Relaxed structures: Ag2ZnSnS4

In Ag2ZnSnS4, one Ag atom in 8 was replaced by Cu, Au or Hg. All runs used one cell of 32 atoms, in which the atoms and the lattice relaxed.

Cu substituting for Ag in Ag2ZnSnS4 (I-42m), 1 in 8, relaxed in r2SCAN (VASP):
{"group": "I-4", "cell": {"a": 7.771, "c": 23.83}, "sites": [["Ag", "2a", 0, 0, 0], ["Ag", "2b", 0, 0, 0.5], ["Ag", "2c", 0, 0.5, 0.25], ["Ag", "4e", 0, 0, 0.2458], ["Ag", "4f", 0, 0.5, 0.004], ["Cu", "2d", 0, 0.5, 0.75], ["S", "8g", 0.0052, 0.2689, 0.8118], ["S", "8g", 0.0055, 0.7556, 0.0707], ["S", "8g", 0.006, 0.7464, 0.5671], ["S", "8g", 0.0062, 0.2467, 0.3163], ["Sn", "8g", 0.2457, 0.2523, 0.6273], ["Zn", "8g", 0.2461, 0.7467, 0.6273]]}

Cu substituting for Ag in Ag2ZnSnS4 (I-42m), 1 in 8, relaxed in PBEsol (GPAW):
{"group": "I-4", "cell": {"a": 7.749, "c": 23.34}, "sites": [["Ag", "2a", 0, 0, 0], ["Ag", "2b", 0, 0, 0.5], ["Ag", "2c", 0, 0.5, 0.25], ["Ag", "4e", 0, 0, 0.2458], ["Ag", "4f", 0, 0.5, 0.0039], ["Cu", "2d", 0, 0.5, 0.75], ["S", "8g", 0.0065, 0.268, 0.8109], ["S", "8g", 0.0073, 0.7465, 0.5656], ["S", "8g", 0.0076, 0.7551, 0.0691], ["S", "8g", 0.0077, 0.2467, 0.3151], ["Sn", "8g", 0.2463, 0.2519, 0.627], ["Zn", "8g", 0.2459, 0.7467, 0.6272]]}

Au substituting for Ag in Ag2ZnSnS4 (I-42m), 1 in 8, relaxed in r2SCAN (VASP):
32
Lattice="5.5319 5.4334 -0.0029 5.5291 -5.4306 -0.0062 0.0083 -5.4362 -12.1969" pbc="T T T"
Sn 8.236 -8.113 -12.169
Zn 5.466 -5.472 -12.169
S 9.801 -3.97 -10.856
S 6.947 -6.632 -10.768
S 4.114 -4.115 -10.798
S 6.805 -1.34 -10.785
Au 9.215 -5.413 -9.155
Ag 5.619 -7.954 -9.121
Ag 2.703 -5.439 -9.147
Ag 5.564 -2.864 -9.13
S 4.047 -6.821 -7.482
S 6.973 -4.174 -7.53
S 1.363 -4.035 -7.488
S 4.125 -1.481 -7.434
Sn 5.457 -5.397 -6.11
Zn 8.22 -2.77 -6.138
Sn 5.511 0.006 -6.069
Zn 2.615 -2.713 -6.038
S 4.062 -3.988 -4.697
S 1.315 -1.354 -4.662
S 6.924 -1.404 -4.701
S 4.071 1.38 -4.698
Ag 8.268 0.027 -3.068
Ag 5.509 -2.699 -3.033
Ag 2.753 -0.008 -3.037
Ag 5.448 2.721 -3.033
S 6.863 -4.092 -1.401
S 4.108 -1.364 -1.376
S 9.647 -1.308 -1.396
S 6.792 1.296 -1.412
Zn 11.033 -0.003 -0.04
Sn 8.165 2.712 -0.015

Au substituting for Ag in Ag2ZnSnS4 (I-42m), 1 in 8, relaxed in PBEsol (GPAW):
32
Lattice="5.4865 5.4679 -0.0144 5.484 -5.4653 0.0067 0.007 -5.4437 -11.852" pbc="T T T"
Sn 8.189 -8.152 -11.819
Zn 5.46 -5.455 -11.818
S 4.103 -4.128 -10.452
S 9.706 -3.972 -10.496
S 6.905 -6.65 -10.408
S 6.729 -1.307 -10.448
Ag 5.56 -8.008 -8.864
Ag 2.679 -5.451 -8.888
Au 8.825 -5.434 -8.89
Ag 5.539 -2.859 -8.863
S 6.965 -4.181 -7.359
S 4.013 -6.844 -7.301
S 1.344 -4.041 -7.319
S 4.085 -1.515 -7.276
Zn 8.165 -2.745 -5.957
Sn 5.44 -5.431 -5.931
Zn 2.625 -2.739 -5.881
Sn 5.439 0.016 -5.926
S 4.036 -4.019 -4.523
S 1.339 -1.373 -4.506
S 6.861 -1.397 -4.548
S 4.024 1.419 -4.541
Ag 8.209 0.013 -2.985
Ag 5.439 2.733 -2.959
Ag 5.472 -2.707 -2.948
Ag 2.728 0.01 -2.949
S 6.787 -4.123 -1.375
S 4.111 -1.329 -1.368
S 9.587 -1.318 -1.388
S 6.765 1.311 -1.402
Zn 10.926 0.01 -0.017
Sn 8.129 2.764 -0.016

Hg substituting for Ag in Ag2ZnSnS4 (I-42m), 1 in 8, relaxed in r2SCAN (VASP):
{"group": "I-4", "cell": {"a": 7.842, "c": 24.199}, "sites": [["Ag", "2a", 0, 0, 0], ["Ag", "2b", 0, 0, 0.5], ["Ag", "2c", 0, 0.5, 0.25], ["Ag", "4e", 0, 0, 0.251], ["Ag", "4f", 0, 0.5, 0.0007], ["Hg", "2d", 0, 0.5, 0.75], ["S", "8g", 0.0072, 0.7491, 0.567], ["S", "8g", 0.0075, 0.2458, 0.818], ["S", "8g", 0.0081, 0.2505, 0.3172], ["S", "8g", 0.0089, 0.7511, 0.0673], ["Sn", "8g", 0.2454, 0.7496, 0.3761], ["Zn", "8g", 0.2458, 0.2484, 0.3758]]}

Hg substituting for Ag in Ag2ZnSnS4 (I-42m), 1 in 8, relaxed in PBEsol (GPAW):
{"group": "I-4", "cell": {"a": 7.836, "c": 23.574}, "sites": [["Ag", "2a", 0, 0, 0], ["Ag", "2b", 0, 0, 0.5], ["Ag", "2c", 0, 0.5, 0.25], ["Ag", "4e", 0, 0, 0.2514], ["Ag", "4f", 0, 0.5, 0.001], ["Hg", "2d", 0, 0.5, 0.75], ["S", "8g", 0.0091, 0.2442, 0.817], ["S", "8g", 0.0098, 0.7489, 0.5654], ["S", "8g", 0.01, 0.7514, 0.0659], ["S", "8g", 0.0101, 0.2509, 0.3158], ["Sn", "8g", 0.2448, 0.7504, 0.3763], ["Zn", "8g", 0.246, 0.2489, 0.3759]]}
